Relaxed structures: SnP

A uniaxial stress strained SnP along [001]. Positive strain is tensile. The atoms and the rest of the lattice relaxed, so that the only stress is the imposed one.

SnP (Fm-3m), +1.5% uniaxial strain along [001], relaxed in PBEsol (VASP):
{"group": "I4/mmm", "cell": {"a": 3.889, "c": 5.597}, "sites": [["P", "2a", 0, 0, 0], ["Sn", "2b", 0, 0, 0.5]]}

SnP (Fm-3m), +3% uniaxial strain along [001], relaxed in PBEsol (VASP):
{"group": "I4/mmm", "cell": {"a": 3.881, "c": 5.68}, "sites": [["P", "2a", 0, 0, 0], ["Sn", "2b", 0, 0, 0.5]]}

SnP (Fm-3m), +4.5% uniaxial strain along [001], relaxed in PBEsol (VASP):
{"group": "I4/mmm", "cell": {"a": 3.873, "c": 5.763}, "sites": [["P", "2a", 0, 0, 0], ["Sn", "2b", 0, 0, 0.5]]}

SnP (Fm-3m), +4.5% uniaxial strain along [001], other dimensions held, relaxed in PBEsol (VASP):
{"group": "I4/mmm", "cell": {"a": 3.899, "c": 5.763}, "sites": [["P", "2a", 0, 0, 0], ["Sn", "2b", 0, 0, 0.5]]}
